Relaxed structures: Mo2Re2S5Se3

Biaxial strain was applied to Mo2Re2S5Se3 in the (100) plane. Positive strain is tensile. Indices refer to the conventional cell of the ordered crystal (Cm). The atoms and the rest of the lattice relaxed, so that the only stress is the imposed one.

Mo2Re2S5Se3 (Cm), +1.2% biaxial strain in the (100) plane, relaxed in PBE+D3(BJ):
{"group": "Cm", "cell": {"a": 25.154, "b": 3.194, "c": 5.564, "beta": 102.34}, "sites": [["Mo", "2a", 0.1273, 0, 0.8107], ["Mo", "2a", 0.3742, 0, 0.7295], ["Re", "2a", 0.1273, 0.5, 0.2803], ["Re", "2a", 0.3739, 0.5, 0.1829], ["S", "2a", 0.0666, 0, 0.4026], ["S", "2a", 0.1881, 0, 0.5208], ["S", "2a", 0.1914, 0.5, 0.0238], ["S", "2a", 0.3083, 0, 0.9815], ["S", "2a", 0.44, 0, 0.1097], ["Se", "2a", 0.0548, 0.5, 0.8937], ["Se", "2a", 0.3072, 0.5, 0.4683], ["Se", "2a", 0.441, 0.5, 0.5962]]}

Mo2Re2S5Se3 (Cm), +2.4% biaxial strain in the (100) plane, relaxed in PBE+D3(BJ):
{"group": "Cm", "cell": {"a": 25.005, "b": 3.232, "c": 5.63, "beta": 102.66}, "sites": [["Mo", "2a", 0.1272, 0, 0.807], ["Mo", "2a", 0.3743, 0, 0.7312], ["Re", "2a", 0.1272, 0.5, 0.2836], ["Re", "2a", 0.374, 0.5, 0.1821], ["S", "2a", 0.0667, 0, 0.4007], ["S", "2a", 0.188, 0, 0.5199], ["S", "2a", 0.1903, 0.5, 0.0237], ["S", "2a", 0.3085, 0, 0.9823], ["S", "2a", 0.44, 0, 0.111], ["Se", "2a", 0.0555, 0.5, 0.894], ["Se", "2a", 0.3077, 0.5, 0.468], ["Se", "2a", 0.4406, 0.5, 0.5963]]}

Mo2Re2S5Se3 (Cm), +3.6% biaxial strain in the (100) plane, relaxed in PBE+D3(BJ):
{"group": "Cm", "cell": {"a": 24.859, "b": 3.269, "c": 5.696, "beta": 102.91}, "sites": [["Mo", "2a", 0.1271, 0, 0.8036], ["Mo", "2a", 0.3743, 0, 0.7304], ["Re", "2a", 0.1273, 0.5, 0.2872], ["Re", "2a", 0.3741, 0.5, 0.1832], ["S", "2a", 0.0668, 0, 0.3995], ["S", "2a", 0.1878, 0, 0.5187], ["S", "2a", 0.1894, 0.5, 0.0236], ["S", "2a", 0.3091, 0, 0.9834], ["S", "2a", 0.4394, 0, 0.111], ["Se", "2a", 0.0564, 0.5, 0.895], ["Se", "2a", 0.3079, 0.5, 0.468], ["Se", "2a", 0.4404, 0.5, 0.5965]]}

Mo2Re2S5Se3 (Cm), +3.6% biaxial strain in the (100) plane, other dimensions held, relaxed in PBE+D3(BJ):
{"group": "Cm", "cell": {"a": 25.353, "b": 3.269, "c": 5.696, "beta": 102.45}, "sites": [["Mo", "2a", 0.127, 0, 0.8042], ["Mo", "2a", 0.3743, 0, 0.7307], ["Re", "2a", 0.1272, 0.5, 0.2857], ["Re", "2a", 0.3741, 0.5, 0.1836], ["S", "2a", 0.0681, 0, 0.4015], ["S", "2a", 0.1865, 0, 0.5161], ["S", "2a", 0.1883, 0.5, 0.0212], ["S", "2a", 0.3105, 0, 0.9862], ["S", "2a", 0.4382, 0, 0.1089], ["Se", "2a", 0.0575, 0.5, 0.8967], ["Se", "2a", 0.3092, 0.5, 0.4704], ["Se", "2a", 0.4393, 0.5, 0.5948]]}
